Relaxed structures from a DFT study of Y on Si's site in HfSiO4 (I41/amd)

They can include metastable forms and reference structures, such as a clean host or a free molecule. Learned potentials proposed many of the starting structures, and made any amorphous part.

A periodic cell (Hf42O168Si41Y, charge -1), relaxed in r2SCAN:
252
Lattice="-13.1625 0 5.9708 -6.5812 -13.1625 0 3.2906 3.2906 14.927" pbc="T T T"
O -4.5 -8.207 0.319
Si -3.287 -4.935 0.741
O -6.729 -12.864 0.84
O -6.702 -10.173 0.841
O -9.825 -12.739 1.81
O -3.293 -6.155 1.821
O -3.291 -3.723 1.824
Y -6.151 -11.527 2.247
Si -6.575 -4.93 2.231
Hf -3.266 -1.634 2.231
O -7.798 -8.225 2.642
O -1.215 -1.654 2.645
O -5.347 -1.642 2.65
O -5.364 -8.333 2.655
O -11.932 -11.517 3.321
O -7.79 -4.932 3.315
O -5.359 -4.93 3.311
O -7.784 -11.515 3.518
Si -6.589 -8.242 3.728
Hf -9.864 -4.942 3.727
Hf -3.29 -4.93 3.725
Si -6.564 -1.646 3.726
Hf -9.763 -11.517 3.773
O -9.87 -9.434 4.149
O -9.868 -7.005 4.146
O -3.311 -7.01 4.143
O -9.851 -2.864 4.138
O -3.286 -2.868 4.143
O -3.285 -0.437 4.147
O -13.163 -9.447 4.807
O -13.158 -7.023 4.809
O -6.563 -7.002 4.785
O -6.573 -2.862 4.804
O -6.578 -0.433 4.808
O -6.603 -9.42 4.858
O -0.02 -0.451 4.856
Hf -13.128 -11.52 5.201
Si -9.87 -8.22 5.225
Hf -13.157 -4.955 5.228
Hf -6.578 -4.942 5.212
Si -3.286 -1.651 5.222
Si -9.865 -1.645 5.214
Hf -6.587 -11.515 5.362
O -17.686 -11.52 5.645
O -15.219 -11.518 5.642
O -11.084 -4.94 5.633
O -8.652 -4.932 5.636
O -4.506 -4.931 5.627
O -2.07 -4.934 5.628
O -11.103 -11.515 5.663
O -8.688 -11.514 5.711
O -4.493 -8.263 6.308
O -15.237 -8.249 6.301
O -11.088 -8.224 6.305
O -8.664 -8.2 6.315
O -11.079 -1.663 6.289
O -2.079 -1.669 6.311
O -8.653 -1.623 6.302
O -4.505 -1.646 6.3
Hf -13.176 -1.648 6.613
Si -16.444 -11.516 6.687
Hf -13.156 -8.236 6.713
Hf -6.587 -8.235 6.716
Si -9.87 -4.933 6.713
Si -3.289 -4.936 6.704
Hf -6.573 -1.647 6.71
Si -9.902 -11.513 6.755
O -13.124 -10.302 7.128
O -13.161 -6.172 7.13
O -6.584 -6.152 7.111
O -13.151 -3.742 7.123
O -6.588 -3.717 7.117
O -6.543 0.426 7.127
O -6.742 -10.261 7.215
O -0.159 0.391 7.215
O -16.516 -10.316 7.796
O -9.887 -10.294 7.83
O -3.289 -6.152 7.778
O -9.877 -6.143 7.798
O -9.876 -3.713 7.792
O -3.296 -3.72 7.784
O -9.939 0.449 7.798
O -3.306 0.43 7.828
Si -13.068 -11.519 8.196
Hf -16.461 -8.215 8.211
Hf -9.865 -8.222 8.216
Hf -3.278 -8.234 8.215
Si -13.162 -4.948 8.202
Si -6.589 -4.937 8.191
Hf -9.877 -1.652 8.21
Hf -3.282 -1.638 8.21
Si -0.002 1.647 8.23
O -14.377 -8.235 8.613
O -11.942 -8.23 8.626
O -7.805 -8.181 8.635
O -5.361 -8.233 8.617
O -1.218 -1.688 8.633
O -7.795 -1.637 8.609
O -5.363 -1.64 8.618
O -11.946 -1.528 8.623
O -14.273 -11.517 9.278
O -11.884 -11.515 9.301
O -14.379 -4.951 9.28
O -11.946 -4.947 9.283
O -7.804 -4.929 9.274
O -5.371 -4.938 9.26
O -1.194 1.645 9.349
O 1.247 1.647 9.265
Hf -16.288 -11.514 9.706
Si -13.164 -8.231 9.698
Si -6.578 -8.22 9.696
Hf -9.875 -4.934 9.7
Hf -3.29 -4.92 9.662
Si 0.009 -1.651 9.694
Si -13.169 -1.63 9.7
Si -6.582 -1.634 9.693
Hf -3.254 1.653 9.727
O -18.2 -11.514 9.93
O -16.362 -9.432 10.114
O -9.86 -9.434 10.13
O -9.88 -7.001 10.119
O -3.284 -6.996 10.095
O -9.895 -2.856 10.112
O -3.297 -2.845 10.094
O -9.778 -0.436 10.113
O -3.276 -0.419 10.124
O -13.163 -9.448 10.781
O -6.581 -9.438 10.774
O -13.166 -7.014 10.774
O -6.576 -7 10.771
O -13.14 -2.871 10.754
O -6.588 -2.852 10.767
O -6.58 -0.418 10.777
O 0.008 -0.437 10.775
Si -16.438 -8.228 11.198
Si -9.872 -8.216 11.2
Si -3.284 -8.212 11.175
Hf -13.159 -4.932 11.181
Hf -6.582 -4.93 11.17
Si -9.855 -1.638 11.198
Si -3.285 -1.641 11.189
Hf -6.55 1.648 11.203
Hf 0.014 1.643 11.185
O -4.51 -4.865 11.54
O -2.064 -4.865 11.539
O -15.308 -11.518 11.606
O -11.087 -4.937 11.601
O -8.659 -4.929 11.595
O -4.503 1.651 11.624
O -2.068 1.65 11.626
O -17.895 -11.519 12.241
O -4.522 -8.21 12.225
O -15.223 -8.201 12.279
O -11.091 -8.223 12.273
O -8.657 -8.213 12.278
O -8.64 -1.667 12.279
O -11.071 -1.607 12.279
O -4.504 -1.632 12.264
O -2.067 -1.647 12.265
Si -3.286 -4.876 12.606
Hf -13.158 -8.217 12.686
Hf -6.589 -8.223 12.676
Si -9.871 -4.934 12.68
Hf 0.007 -1.651 12.677
Hf -13.164 -1.634 12.685
Hf -6.575 -1.649 12.682
Si -3.281 1.653 12.7
Si -9.857 1.644 12.799
O -13.159 -10.303 13.095
O -6.575 -10.31 13.082
O -13.146 -6.149 13.086
O -6.59 -6.138 13.073
O -13.147 -3.717 13.081
O -6.59 -3.714 13.075
O -6.579 0.436 13.094
O -0.008 0.418 13.082
O -3.283 -6.124 13.596
O -3.288 -3.684 13.717
O -16.265 -10.288 13.848
O -9.866 -10.291 13.771
O -9.872 -6.153 13.758
O -9.87 -3.721 13.759
O -3.281 0.433 13.769
O -9.685 0.411 13.851
Hf -3.352 -8.223 14.097
Hf -9.863 -8.223 14.186
Si -13.151 -4.93 14.162
Si -6.596 -4.927 14.159
Hf -9.854 -1.646 14.192
Hf -3.28 -1.633 14.18
Si -6.557 1.648 14.182
Si -0.007 1.635 14.16
O -5.418 -8.218 14.511
O -14.363 -8.205 14.592
O -11.938 -8.228 14.589
O -7.811 -8.226 14.61
O -7.778 -1.671 14.594
O -11.937 -1.641 14.586
O -5.353 -1.642 14.585
O -1.208 -1.641 14.585
O -14.37 -4.934 15.23
O -11.94 -4.934 15.249
O -7.805 -4.943 15.245
O -5.381 -4.885 15.227
O -5.33 1.646 15.248
O 1.205 1.585 15.231
O -1.216 1.653 15.246
O -7.737 1.647 15.292
Hf -3.308 -4.934 15.563
Si -13.15 -8.223 15.67
Si -6.566 -8.226 15.667
Hf -9.864 -4.944 15.666
Si -6.563 -1.657 15.672
Hf -9.827 1.63 15.68
Hf -3.27 1.654 15.678
O -16.446 -9.444 16.097
O -9.868 -9.441 16.089
O -9.872 -7.01 16.085
O -9.864 -2.882 16.084
O -3.278 -2.844 16.074
O -9.866 -0.46 16.097
O -3.282 -0.414 16.088
O -13.146 -9.439 16.749
O -13.148 -7.006 16.747
O -6.539 -7.008 16.742
O -13.139 -2.865 16.747
O -6.557 -0.439 16.75
O -6.569 -2.868 16.754
Hf -13.155 -4.931 17.148
Si -9.853 -8.225 17.172
Hf -6.562 -4.95 17.16
Si -9.865 -1.672 17.17
Hf -6.558 1.637 17.156
O -11.08 1.574 17.53
O -8.631 1.568 17.535
O -11.081 -4.941 17.573
O -8.646 -4.942 17.574
O -4.491 1.647 17.575
O -15.222 -8.211 18.21
O -11.084 -8.226 18.241
O -11.082 -1.675 18.248
O -8.646 -1.673 18.245
Hf -13.166 -8.227 18.643
Si -9.859 1.585 18.595
Si -9.863 -4.944 18.65
O -13.166 -6.156 19.061
O -13.151 -3.724 19.061
O -6.579 2.863 19.061
O -9.852 2.84 19.571
O -9.865 0.39 19.699
Si -13.159 -4.939 20.141
O -11.941 -1.655 20.563

A periodic cell (Hf42O168Si41Y, charge +1), relaxed in r2SCAN:
252
Lattice="-13.1625 0 5.9708 -6.5812 -13.1625 0 3.2906 3.2906 14.927" pbc="T T T"
O -4.496 -8.214 0.34
Si -3.282 -4.925 0.741
O -6.683 -12.831 0.929
O -6.561 -10.245 0.979
O -9.822 -12.73 1.826
O -3.286 -6.145 1.823
O -3.288 -3.718 1.83
Si -6.575 -4.949 2.236
Hf -3.273 -1.639 2.238
Y -5.988 -11.624 2.376
O -7.792 -8.235 2.643
O -1.215 -1.653 2.65
O -5.345 -8.352 2.702
O -5.353 -1.642 2.654
O -11.942 -11.518 3.31
O -7.792 -4.942 3.319
O -5.359 -4.94 3.318
O -7.747 -11.514 3.535
Hf -9.818 -11.512 3.729
Si -6.598 -8.252 3.742
Hf -9.864 -4.944 3.725
Hf -3.29 -4.919 3.732
Si -6.572 -1.649 3.728
O -9.862 -7.012 4.142
O -3.292 -7.015 4.131
O -9.857 -2.862 4.143
O -3.285 -2.856 4.146
O -9.867 -9.447 4.157
O -3.281 -0.42 4.154
O -13.172 -9.442 4.805
O -13.162 -7.016 4.807
O -6.573 -7.016 4.802
O -6.578 -2.862 4.81
O -6.589 -0.434 4.808
O -0.023 -0.404 4.838
O -6.644 -9.442 4.866
Hf -13.154 -11.516 5.184
Si -9.868 -8.224 5.227
Hf -13.155 -4.948 5.221
Hf -6.58 -4.94 5.21
Si -9.868 -1.642 5.217
Si -3.284 -1.641 5.227
Hf -6.854 -11.513 5.41
O -17.678 -11.534 5.625
O -11.15 -11.518 5.649
O -11.084 -4.943 5.63
O -8.652 -4.934 5.638
O -4.506 -4.931 5.629
O -2.072 -4.931 5.629
O -15.213 -11.52 5.668
O -8.788 -11.509 5.73
O -15.24 -8.259 6.31
O -4.499 -8.27 6.268
O -11.085 -8.219 6.304
O -8.66 -8.219 6.319
O -11.078 -1.655 6.305
O -8.659 -1.608 6.313
O -4.501 -1.645 6.304
O -2.07 -1.646 6.311
Hf -13.182 -1.645 6.634
Si -16.458 -11.512 6.669
Hf -13.15 -8.218 6.708
Hf -6.585 -8.204 6.717
Si -9.872 -4.94 6.71
Si -3.29 -4.932 6.706
Hf -6.566 -1.653 6.708
Si -10.001 -11.515 6.782
O -13.093 -10.292 7.125
O -13.163 -6.158 7.13
O -6.58 -6.145 7.118
O -13.139 -3.723 7.131
O -6.589 -3.713 7.123
O -6.512 0.422 7.124
O -6.626 -10.3 7.19
O -0.118 0.411 7.211
O -16.549 -10.337 7.824
O -9.916 -10.293 7.834
O -3.296 -6.155 7.776
O -9.874 -6.143 7.802
O -9.881 -3.716 7.79
O -3.292 -3.721 7.791
O -3.333 0.426 7.834
O -9.996 0.479 7.827
Si -12.979 -11.516 8.163
Hf -16.452 -8.179 8.205
Hf -9.867 -8.216 8.218
Hf -3.286 -8.208 8.196
Si -13.159 -4.936 8.205
Si -6.586 -4.93 8.2
Hf -9.871 -1.68 8.202
Hf -3.285 -1.651 8.22
Si -0.008 1.641 8.264
O -14.37 -8.243 8.607
O -11.937 -8.22 8.626
O -7.794 -8.215 8.623
O -5.361 -8.225 8.605
O -1.214 -1.674 8.629
O -7.799 -1.613 8.615
O -5.364 -1.647 8.622
O -11.941 -1.468 8.648
O -14.186 -11.519 9.252
O -11.841 -11.514 9.308
O -14.376 -4.938 9.285
O -11.944 -4.936 9.288
O -7.804 -4.924 9.278
O -5.369 -4.933 9.273
O 1.243 1.632 9.279
O -1.203 1.661 9.345
Hf -16.077 -11.502 9.606
Si -13.157 -8.231 9.696
Si -6.573 -8.225 9.698
Hf -9.873 -4.938 9.707
Hf -3.292 -4.929 9.683
Si 0.007 -1.651 9.701
Si -13.177 -1.618 9.709
Si -6.58 -1.632 9.698
Hf -3.232 1.649 9.75
O -16.306 -9.451 10.105
O -9.849 -9.438 10.135
O -9.867 -7.004 10.119
O -3.289 -7.013 10.093
O -3.291 -2.854 10.106
O -9.889 -2.827 10.094
O -9.777 -0.383 10.116
O -3.267 -0.425 10.133
O -18.042 -11.399 10.401
O -13.149 -9.457 10.772
O -6.567 -9.446 10.773
O -13.169 -7.017 10.776
O -6.58 -7.005 10.77
O -13.14 -2.849 10.768
O -6.594 -2.847 10.775
O -6.569 -0.406 10.773
O 0.008 -0.431 10.775
Si -16.421 -8.232 11.182
Si -9.862 -8.218 11.204
Si -3.29 -8.231 11.175
Hf -13.161 -4.935 11.178
Hf -6.581 -4.932 11.178
Si -9.855 -1.617 11.187
Si -3.279 -1.649 11.2
Hf -6.462 1.65 11.223
Hf 0.023 1.643 11.215
O -15.252 -11.496 11.566
O -11.088 -4.933 11.599
O -8.661 -4.922 11.594
O -4.509 -4.898 11.566
O -2.071 -4.907 11.57
O -4.464 1.645 11.637
O -2.046 1.644 11.641
O -17.828 -11.817 11.805
O -4.518 -8.23 12.237
O -15.223 -8.211 12.278
O -11.084 -8.225 12.273
O -8.65 -8.219 12.285
O -2.064 -1.655 12.278
O -11.081 -1.618 12.259
O -8.645 -1.642 12.272
O -4.502 -1.64 12.271
Si -3.291 -4.908 12.643
Hf -13.148 -8.213 12.684
Hf -6.581 -8.219 12.682
Si -9.872 -4.939 12.679
Hf -13.162 -1.663 12.694
Hf -6.567 -1.657 12.686
Hf 0.007 -1.654 12.683
Si -9.796 1.631 12.712
Si -3.25 1.643 12.724
O -13.144 -10.308 13.087
O -6.567 -10.307 13.095
O -13.154 -6.15 13.087
O -6.591 -6.142 13.077
O -13.155 -3.723 13.085
O -6.587 -3.717 13.088
O -6.571 0.439 13.086
O 0.003 0.424 13.093
O -16.457 -10.295 13.722
O -3.301 -6.141 13.673
O -3.287 -3.708 13.741
O -9.859 -10.297 13.783
O -9.871 -6.152 13.76
O -9.873 -3.721 13.756
O -9.842 0.418 13.756
O -3.274 0.421 13.785
Hf -9.86 -8.224 14.188
Hf -3.34 -8.225 14.156
Si -13.157 -4.937 14.171
Si -6.591 -4.936 14.167
Hf -9.862 -1.677 14.178
Hf -3.279 -1.658 14.193
Si -6.563 1.646 14.181
Si -0.005 1.639 14.175
O -5.395 -8.203 14.541
O -14.374 -8.234 14.581
O -11.944 -8.228 14.583
O -7.803 -8.228 14.614
O -11.943 -1.645 14.581
O -7.789 -1.646 14.586
O -5.36 -1.646 14.587
O -1.205 -1.641 14.59
O -14.377 -4.939 15.241
O -5.376 -4.927 15.243
O -7.796 1.649 15.232
O 1.208 1.606 15.247
O -11.944 -4.936 15.252
O -7.802 -4.943 15.253
O -5.354 1.641 15.261
O -1.215 1.653 15.26
Hf -3.305 -4.976 15.611
Si -13.159 -8.23 15.661
Si -6.563 -8.223 15.671
Hf -9.868 -4.946 15.67
Si -6.573 -1.65 15.67
Hf -9.858 1.632 15.68
Hf -3.276 1.64 15.686
O -16.447 -9.451 16.061
O -9.878 -9.448 16.088
O -9.878 -7.012 16.081
O -9.866 -2.871 16.076
O -3.268 -2.872 16.087
O -9.864 -0.447 16.067
O -3.286 -0.433 16.093
O -13.159 -9.448 16.74
O -13.161 -7.014 16.742
O -6.577 -2.865 16.749
O -6.574 -0.431 16.747
O -6.545 -7.015 16.761
O -13.147 -2.865 16.751
Si -9.868 -8.229 17.161
Hf -13.16 -4.934 17.154
Hf -6.567 -4.94 17.162
Si -9.865 -1.657 17.159
Hf -6.563 1.635 17.158
O -11.069 1.597 17.541
O -8.638 1.596 17.535
O -11.086 -4.939 17.57
O -8.648 -4.942 17.575
O -4.498 1.639 17.577
O -15.23 -8.229 18.213
O -11.092 -8.227 18.24
O -11.082 -1.655 18.238
O -8.647 -1.656 18.236
Hf -13.179 -8.229 18.623
Si -9.869 -4.939 18.648
Si -9.851 1.606 18.615
O -13.169 -6.166 19.07
O -13.152 -3.728 19.068
O -6.579 2.864 19.062
O -9.856 2.842 19.628
O -9.859 0.402 19.709
Si -13.162 -4.944 20.146
O -11.936 -1.646 20.564

A periodic cell (Hf42O168Si41Y, charge +3), relaxed in r2SCAN:
252
Lattice="-13.1625 0 5.9708 -6.5812 -13.1625 0 3.2906 3.2906 14.927" pbc="T T T"
O -4.575 -8.334 0.363
Si -3.296 -4.924 0.734
O -7.195 -10.395 0.935
O -9.926 -12.731 1.818
O -3.31 -6.152 1.81
O -3.281 -3.719 1.822
O -7.387 -11.734 1.909
Y -5.463 -10.449 2.2
Si -6.584 -4.856 2.246
Hf -3.309 -1.645 2.229
O -7.819 -8.166 2.604
O -5.418 -8.233 2.605
O -1.187 -1.585 2.602
O -5.369 -1.629 2.651
O -7.805 -11.459 3.175
O -11.98 -11.51 3.321
O -7.798 -4.917 3.315
O -5.363 -4.923 3.308
Hf -9.961 -11.521 3.694
Si -6.645 -8.176 3.727
Hf -9.877 -4.939 3.732
Hf -3.294 -4.919 3.741
Si -6.586 -1.634 3.731
O -9.875 -9.45 4.094
O -9.882 -7.021 4.131
O -3.296 -7.035 4.123
O -9.879 -2.852 4.145
O -3.273 -2.853 4.125
O -3.28 -0.427 4.124
O -6.524 -9.529 4.62
O -13.195 -9.475 4.807
O -13.176 -7.054 4.81
O -6.592 -7.014 4.823
O -6.578 -2.856 4.805
O -0.058 -0.457 4.846
O -6.59 -0.42 4.811
Hf -13.169 -11.538 5.241
Si -9.864 -8.247 5.197
Hf -13.166 -5 5.198
Hf -6.588 -4.917 5.229
Si -9.882 -1.644 5.232
Si -3.282 -1.641 5.214
Hf -6.436 -11.589 5.271
O -8.61 -11.519 5.511
O -15.365 -11.546 5.581
O -11.073 -11.52 5.616
O -11.1 -4.953 5.636
O -8.662 -4.945 5.625
O -4.509 -4.938 5.621
O -2.083 -4.938 5.619
O -17.984 -11.544 6.128
O -15.277 -8.252 6.314
O -11.079 -8.266 6.279
O -8.627 -8.263 6.253
O -4.523 -8.25 6.294
O -11.098 -1.659 6.322
O -8.658 -1.663 6.303
O -2.071 -1.669 6.297
O -4.506 -1.641 6.283
Si -9.798 -11.527 6.648
Hf -13.143 -8.266 6.691
Hf -6.574 -8.222 6.742
Si -9.876 -4.963 6.707
Si -3.294 -4.938 6.706
Hf -13.155 -1.851 6.745
Hf -6.575 -1.658 6.716
Si -16.452 -11.621 6.757
O -13.192 -10.33 7.118
O -6.537 -10.305 7.107
O -13.172 -6.212 7.117
O -6.581 -6.16 7.126
O -13.168 -3.8 7.133
O -6.582 -3.731 7.116
O -6.6 0.424 7.118
O 0.051 0.422 7.143
O -9.8 -10.317 7.74
O -3.219 0.423 7.737
O -16.441 -10.347 7.823
O -9.864 -6.189 7.771
O -3.295 -6.158 7.777
O -9.884 -3.75 7.791
O -3.297 -3.723 7.786
O -9.753 0.367 7.851
Si -13.128 -11.537 8.214
Hf -9.856 -8.256 8.184
Hf -3.279 -8.225 8.202
Hf -16.344 -8.148 8.216
Si -13.168 -5.025 8.218
Si -6.586 -4.942 8.205
Hf -9.837 -1.697 8.228
Hf -3.279 -1.644 8.189
Si 0.055 1.652 8.213
O -11.933 -8.267 8.596
O -14.353 -8.249 8.621
O -7.781 -8.237 8.598
O -5.352 -8.229 8.625
O -7.776 -1.682 8.617
O -1.204 -1.657 8.618
O -11.955 -1.604 8.597
O -5.353 -1.636 8.608
O -14.313 -11.528 9.326
O -11.887 -11.531 9.254
O -14.394 -4.983 9.275
O -11.949 -4.987 9.276
O -7.804 -4.943 9.28
O -5.371 -4.942 9.28
O -1.17 1.646 9.277
O 1.262 1.657 9.306
O -18.335 -11.838 9.583
Si -13.125 -8.252 9.7
Si -6.576 -8.231 9.696
Hf -9.875 -4.978 9.692
Hf -3.304 -4.92 9.679
Si -6.56 -1.653 9.699
Si 0.007 -1.654 9.706
Si -13.161 -1.631 9.701
Hf -3.238 1.634 9.656
Hf -16.305 -11.657 9.899
O -16.517 -9.476 10.086
O -9.864 -9.462 10.08
O -9.88 -7.038 10.088
O -3.253 -6.992 10.103
O -9.891 -2.916 10.117
O -3.291 -2.858 10.109
O -3.274 -0.425 10.083
O -9.773 -0.516 10.165
O -13.16 -2.881 10.738
O -13.143 -9.467 10.776
O -6.583 -9.447 10.775
O -13.158 -7.029 10.766
O -6.598 -7.015 10.771
O -6.565 -2.868 10.775
O -6.57 -0.437 10.783
O 0.021 -0.439 10.787
Si -16.476 -8.26 11.18
Si -9.892 -8.25 11.166
Si -3.259 -8.202 11.17
Hf -13.164 -4.951 11.188
Hf -6.599 -4.939 11.18
Si -9.856 -1.733 11.23
Si -3.287 -1.631 11.175
Hf -6.498 1.629 11.211
Hf 0.02 1.633 11.198
O -11.1 -4.956 11.595
O -8.668 -4.959 11.6
O -4.526 -4.929 11.598
O -2.088 -4.928 11.608
O -2.046 1.645 11.583
O -4.468 1.65 11.589
O -15.156 -11.548 11.687
O 2.089 1.699 11.675
O -17.575 -11.526 11.768
O -15.25 -8.263 12.246
O -11.104 -8.244 12.248
O -8.681 -8.238 12.249
O -4.508 -8.195 12.224
O -11.088 -1.667 12.283
O -8.647 -1.71 12.307
O -4.499 -1.614 12.263
O -2.075 -1.622 12.264
Hf -6.646 -8.253 12.65
Hf -13.17 -8.24 12.669
Si -9.888 -4.947 12.676
Si -3.312 -4.899 12.662
Hf -13.163 -1.672 12.699
Hf -6.578 -1.652 12.688
Hf -0.005 -1.663 12.689
Si -3.254 1.674 12.665
Si -9.769 1.632 12.803
O -13.14 -10.31 13.111
O -6.613 -10.33 13.076
O -13.181 -6.165 13.087
O -6.592 -6.174 13.103
O -13.171 -3.736 13.082
O -6.614 -3.727 13.075
O -6.546 0.42 13.117
O 0.016 0.404 13.107
O -3.315 -3.666 13.74
O -16.363 -10.3 13.843
O -9.855 -10.284 13.752
O -9.895 -6.161 13.756
O -3.326 -6.096 13.783
O -9.891 -3.736 13.764
O -9.787 0.406 13.849
O -3.268 0.465 13.752
Hf -3.424 -8.175 14.023
Hf -3.293 -1.554 14.141
Hf -9.894 -8.219 14.154
Si -13.181 -4.948 14.167
Si -6.642 -4.936 14.151
Hf -9.863 -1.665 14.206
Si -6.561 1.638 14.196
Si 0.008 1.632 14.173
O -5.446 -8.389 14.489
O -14.379 -8.225 14.571
O -11.95 -8.229 14.573
O -7.841 -8.225 14.568
O -11.937 -1.664 14.602
O -7.789 -1.653 14.604
O -5.352 -1.649 14.596
O -1.227 -1.639 14.591
O -5.419 -4.864 15.227
O -14.392 -4.936 15.254
O -11.97 -4.941 15.254
O -7.836 -4.941 15.251
O -7.767 1.634 15.3
O -5.345 1.647 15.271
O -1.203 1.643 15.261
O 1.232 1.64 15.257
Si -6.617 -8.251 15.631
Si -13.165 -8.23 15.641
Hf -3.421 -4.695 15.588
Hf -9.909 -4.94 15.654
Si -6.574 -1.645 15.675
Hf -9.841 1.644 15.739
Hf -3.285 1.684 15.663
O -16.413 -9.432 16.105
O -9.879 -9.432 16.078
O -9.895 -7.001 16.079
O -9.877 -2.873 16.089
O -3.292 -2.777 16.07
O -9.872 -0.427 16.138
O -3.291 -0.372 16.081
O -13.158 -9.438 16.74
O -13.166 -7.019 16.734
O -6.6 -7.016 16.695
O -13.171 -2.869 16.765
O -6.585 -2.862 16.757
O -6.577 -0.433 16.763
Si -9.884 -8.216 17.144
Hf -6.644 -4.931 17.145
Hf -13.189 -4.931 17.155
Si -9.876 -1.665 17.178
Hf -6.577 1.629 17.175
O -11.13 -4.957 17.585
O -8.689 -4.956 17.574
O -8.651 1.696 17.647
O -4.518 1.672 17.591
O -11.091 -8.23 18.234
O -15.243 -8.204 18.296
O -11.089 -1.688 18.262
O -8.662 -1.676 18.26
Hf -13.111 -8.239 18.558
Si -9.907 -4.969 18.648
Si -9.866 1.683 18.733
O -13.228 -6.213 19.09
O -13.216 -3.759 19.099
O -6.63 2.894 19.105
O -9.865 0.414 19.762
O -9.877 2.875 19.897
Si -13.22 -4.99 20.163
O -11.945 -1.664 20.566
